Relaxed structures: LaRu2GeP

Films of LaRu2GeP with (100) faces were cut to different thicknesses. Each has the bulk's composition, and bare surfaces. The in-plane lattice was held at the bulk's, and all atoms relaxed.

LaRu2GeP (I4mm), relaxed in PBEsol:
{"group": "I4mm", "cell": {"a": 4.149, "c": 10.099}, "sites": [["Ge", "2a", 0, 0, 0.6309], ["La", "2a", 0, 0, 0.9998], ["P", "2a", 0, 0, 0.3623], ["Ru", "4b", 0, 0.5, 0.2598]]}

LaRu2GeP (I4mm), relaxed in r2SCAN+SOC:
{"group": "I4mm", "cell": {"a": 4.177, "c": 10.273}, "sites": [["Ge", "2a", 0, 0, 0.6347], ["La", "2a", 0, 0, 0.9992], ["P", "2a", 0, 0, 0.3594], ["Ru", "4b", 0, 0.5, 0.2596]]}

The (100) surface of LaRu2GeP (I4mm), 4.1 Å film, relaxed in r2SCAN:
10
Lattice="4.1778 0 0 0 10.2738 0 0 0 15.0746" pbc="T T F"
Ge 2.089 8.98 5.963
Ru 0 7.864 6.261
La 2.089 4.764 6.849
P 2.089 1.536 6.861
Ru 0 2.411 7.064
Ru 2.089 7.548 8.011
P 0 6.673 8.214
La 0 9.901 8.225
Ru 2.089 2.727 8.813
Ge 0 3.843 9.112

The (100) surface of LaRu2GeP (I4mm), 4.1 Å film, relaxed in PBEsol:
10
Lattice="4.1492 0 0 0 10.0988 0 0 0 15.0746" pbc="T T F"
Ge 2.075 8.92 6.031
Ru 0 7.728 6.311
P 2.075 1.437 6.846
La 2.075 4.684 6.794
Ru 0 2.351 7.039
Ru 2.075 7.4 8.035
P 0 6.487 8.228
La 0 9.733 8.281
Ru 2.075 2.679 8.763
Ge 0 3.87 9.044

The (100) surface of LaRu2GeP (I4mm), 4.1 Å film, relaxed in r2SCAN+SOC:
10
Lattice="4.1774 0 0 0 10.2736 0 0 0 15.0746" pbc="T T F"
Ge 2.089 8.98 5.962
Ru 0 7.859 6.26
P 2.089 1.536 6.86
La 2.089 4.765 6.85
Ru 0 2.414 7.064
Ru 2.089 7.551 8.011
P 0 6.673 8.214
La 0 9.902 8.224
Ru 2.089 2.722 8.815
Ge 0 3.843 9.113

The (100) surface of LaRu2GeP (I4mm), 6.2 Å film, relaxed in r2SCAN:
15
Lattice="4.1778 0 0 0 10.2738 0 0 0 17.1492" pbc="T T F"
La 2.089 5.184 6.414
Ge 2.089 8.714 6.398
P 2.089 1.597 6.51
Ru 0 2.496 6.622
Ru 0 7.549 6.63
La 0 0.033 8.575
Ru 2.089 2.614 8.575
Ge 0 3.901 8.575
P 0 6.437 8.575
Ru 2.089 7.465 8.575
Ru 0 2.496 10.527
Ru 0 7.549 10.519
P 2.089 1.597 10.64
La 2.089 5.184 10.735
Ge 2.089 8.714 10.752

The (100) surface of LaRu2GeP (I4mm), 6.2 Å film, relaxed in PBEsol:
15
Lattice="4.1492 0 0 0 10.0988 0 0 0 17.1492" pbc="T T F"
Ge 2.075 8.675 6.385
P 2.075 1.429 6.545
La 2.075 5.159 6.466
Ru 0 2.404 6.625
Ru 0 7.458 6.633
Ru 2.075 2.5 8.575
Ge 0 3.817 8.575
P 0 6.358 8.575
Ru 2.075 7.388 8.575
La 0 10.094 8.575
Ru 0 2.404 10.524
Ru 0 7.458 10.516
P 2.075 1.429 10.604
La 2.075 5.159 10.683
Ge 2.075 8.675 10.764

The (100) surface of LaRu2GeP (I4mm), 6.2 Å film, relaxed in r2SCAN+SOC:
15
Lattice="4.1774 0 0 0 10.2736 0 0 0 17.1492" pbc="T T F"
La 2.089 5.183 6.414
Ge 2.089 8.712 6.396
P 2.089 1.597 6.509
Ru 0 2.498 6.621
Ru 0 7.548 6.629
La 0 0.031 8.575
Ru 2.089 2.613 8.575
Ge 0 3.902 8.575
P 0 6.437 8.575
Ru 2.089 7.467 8.575
Ru 0 2.498 10.528
Ru 0 7.548 10.52
P 2.089 1.597 10.64
La 2.089 5.183 10.735
Ge 2.089 8.712 10.754

The (100) surface of LaRu2GeP (I4mm), 8.3 Å film, relaxed in r2SCAN:
20
Lattice="4.1778 0 0 0 10.2738 0 0 0 19.2238" pbc="T T F"
La 2.089 5.057 6.267
Ge 2.089 8.372 6.31
P 2.089 1.909 6.45
Ru 0 2.806 6.661
Ru 0 7.241 6.664
La 0 0.064 8.091
Ru 2.089 2.672 8.625
Ru 2.089 7.455 8.607
Ge 0 3.943 8.806
P 0 6.454 8.777
P 2.089 1.317 10.447
Ge 2.089 9.08 10.418
Ru 0 2.318 10.616
Ru 0 7.809 10.599
La 2.089 5.201 11.133
Ru 2.089 2.104 12.56
Ru 2.089 7.943 12.562
P 0 7.046 12.774
Ge 0 3.235 12.914
La 0 10.194 12.957

The (100) surface of LaRu2GeP (I4mm), 8.3 Å film, relaxed in PBEsol:
20
Lattice="4.1492 0 0 0 10.0988 0 0 0 19.2238" pbc="T T F"
La 2.075 4.983 6.309
Ge 2.075 8.295 6.317
P 2.075 1.813 6.458
Ru 0 2.738 6.663
Ru 0 7.142 6.671
La 0 0.043 8.133
Ru 2.075 2.61 8.615
Ru 2.075 7.336 8.609
Ge 0 3.888 8.795
P 0 6.341 8.772
Ge 2.075 8.938 10.429
P 2.075 1.292 10.452
Ru 0 2.286 10.614
Ru 0 7.66 10.608
La 2.075 5.093 11.091
Ru 2.075 2.093 12.553
Ru 2.075 7.788 12.56
P 0 6.863 12.766
Ge 0 3.246 12.907
La 0 10.032 12.914

The (100) surface of LaRu2GeP (I4mm), 8.3 Å film, relaxed in r2SCAN+SOC:
20
Lattice="4.1774 0 0 0 10.2736 0 0 0 19.2238" pbc="T T F"
La 2.089 5.053 6.268
Ge 2.089 8.372 6.305
P 2.089 1.906 6.45
Ru 0 2.803 6.664
Ru 0 7.247 6.663
La 0 0.063 8.093
Ru 2.089 2.671 8.626
Ru 2.089 7.457 8.606
Ge 0 3.944 8.806
P 0 6.455 8.774
Ge 2.089 9.081 10.418
P 2.089 1.319 10.45
Ru 0 2.32 10.618
Ru 0 7.808 10.598
La 2.089 5.2 11.131
Ru 2.089 2.111 12.561
Ru 2.089 7.94 12.56
P 0 7.043 12.774
Ge 0 3.235 12.919
La 0 10.189 12.956
